Crystal record: CaHg2As2 (I4/mmm)

CaHg2As2 was modelled from BaHg2As2 (I4/mmm; itself made from BaZn2P2 by substitution) by replacing Ba by Ca.

We optimised the atoms and lattice with plane-wave PBEsol in Quantum ESPRESSO, keeping the symmetry. For comparison we relaxed it with the machine-learned potential PET-OMat-S.

Computing times, on virtual CPUs of a shared server
Method | k-points | One run
PBEsol (Quantum ESPRESSO) | 8×8×8 | 98 s on 2 CPUs
PET-OMat-S | n/a | under 1 s on 1 CPU
One run is the wall time to compute the 5-atom cell from scratch, at fixed geometry with those k-points, plus any analysis of its bands, orbitals and charges, which differs between methods.

The cell's proportions changed by 40% as it relaxed. A machine-learned potential finds that this structure, once disturbed, distorts and gains at least 63 meV per atom. The density of states is a broadened average over interpolated bands, and can be 20% or more from the value at the Fermi level itself.

{"space_group": "I4/mmm (No. 139)", "abc_angstrom": [4.02, 4.02, 15.342], "angles": [90, 90, 90], "sites": [["As", "4e", 0, 0, 0.4219], ["Ca", "2a", 0, 0, 0], ["Hg", "4d", 0, 0.5, 0.25]]}

At 0 K, PET-OMat-S finds it unstable, with imaginary vibration at the zone centre (down to 34i cm⁻¹).

Property | Method and value
Formation energy (eV/atom) | PBEsol gives −0.302, PET-OMat-S gives −0.277
Volume per atom (Å³) | PBEsol gives 24.80, PET-OMat-S gives 27.84
Density of states at E_F (states/eV per atom) | PBEsol gives 0.40

It has no band gap in PBEsol. Local-orbital vdW-DF-cx in the program SIESTA has no result, as it relaxes the crystal to another structure.